TaVMoRh (F-43m)

TaVMoRh was modelled from TaVMoRu (F-43m) by replacing Ru by Rh.

r2SCAN: meta-GGA DFT (our DFT code), gave the structure
HSE06: hybrid DFT (our DFT code), relaxed for itself

Computing times, on virtual CPUs of a shared AMD EPYC server
Method | k-points | One run
r2SCAN (our DFT code) | 10×10×10 | 32 s on 1 CPU
SCAN (GPAW) | 10×10×10 | not given
HSE06 (our DFT code) | 8×8×8 | 60 s on 2 CPUs
RPA@r2SCAN (VASP) | n/a | not given
One run is the wall time to compute the 4-atom cell from scratch, at fixed geometry with those k-points, plus any analysis of its bands, orbitals and charges, which differs between methods. The RPA's time for a cell covers about twenty starts of its program, on the primitive cell and several k-meshes, which count as one run.

The plasma energy is the unscreened one, from the bands' slopes on the Fermi surface, which was sampled on a fine grid of its own, and not on the k-mesh. It is not the plasmon's energy, which is shifted by transitions between bands. Among metals that have been measured, Drude fits to optical data mostly come within 10% of such values for simple and noble metals. They are up to about 40% lower for transition metals and their compounds, and lower still for strongly correlated ones. Spin-orbit coupling can matter with Ta: in tests on metals with 5d elements, it lowered the plasma energy by 5% typically and 17% at most. The resistivity is only the part that phonons cause in a perfect, ordered crystal, by the Boltzmann equation with harmonic phonons and no thermal expansion. In tests, half of 74 compounds measured 1.1 to 2 times r2SCAN's value, or 1.2 to 2.1 times PBEsol's, in part from their defects. A quarter measured more, carbides often several times as much, and a few about a third less than was computed. Spin-orbit coupling is left out, and can matter with Ta: in tests with Ta, W, Re, Ir and Pt, leaving it out put the resistivity 4 to 36% low. With a mean free path under about 3 nm a real metal's resistivity begins to saturate. That is left out, and may be why PBEsol puts titanium's and vanadium's about 25% high. Vanadium's is 60% high in r2SCAN, which makes its coupling too strong. HSE06 tends to make a metal's bands too wide and its moments too large, so a GGA is often nearer to measurement.

The crystal is cubic, F-43m (No. 216), with a = 6.225 Å. Its sites are V 4b (0, 0, 1/2); Mo 4c (1/4, 1/4, 1/4); Rh 4d (1/4, 1/4, 3/4); Ta 4a (0, 0, 0).

Property | r2SCAN | HSE06
Formation energy (eV/atom) | −0.259 | −0.302
Volume per atom (Å³) | 15.08 | 14.91
Resistivity from phonons at 300 K (mean over directions), in μΩ cm | 52.0 | n/a
Drude plasma energy (mean over directions), in eV | 4.31 | n/a

It has no band gap in r2SCAN, and the states at the Fermi level are mainly V d and Rh d. It has none in HSE06 either. VdW-DF2 in the program VASP disagrees on the volume per atom, giving 16.33 Å³.

At 0 K, r2SCAN finds no imaginary vibration in a supercell of 256 atoms. The RPA's numerical error is about 5 meV per atom in a crystal with a clear gap and 15 in one without, or at times three times that, so it doesn't resolve smaller differences. In RPA@r2SCAN (VASP), at the r2SCAN geometry, this crystal's formation energy from the elements is −0.249 eV/atom.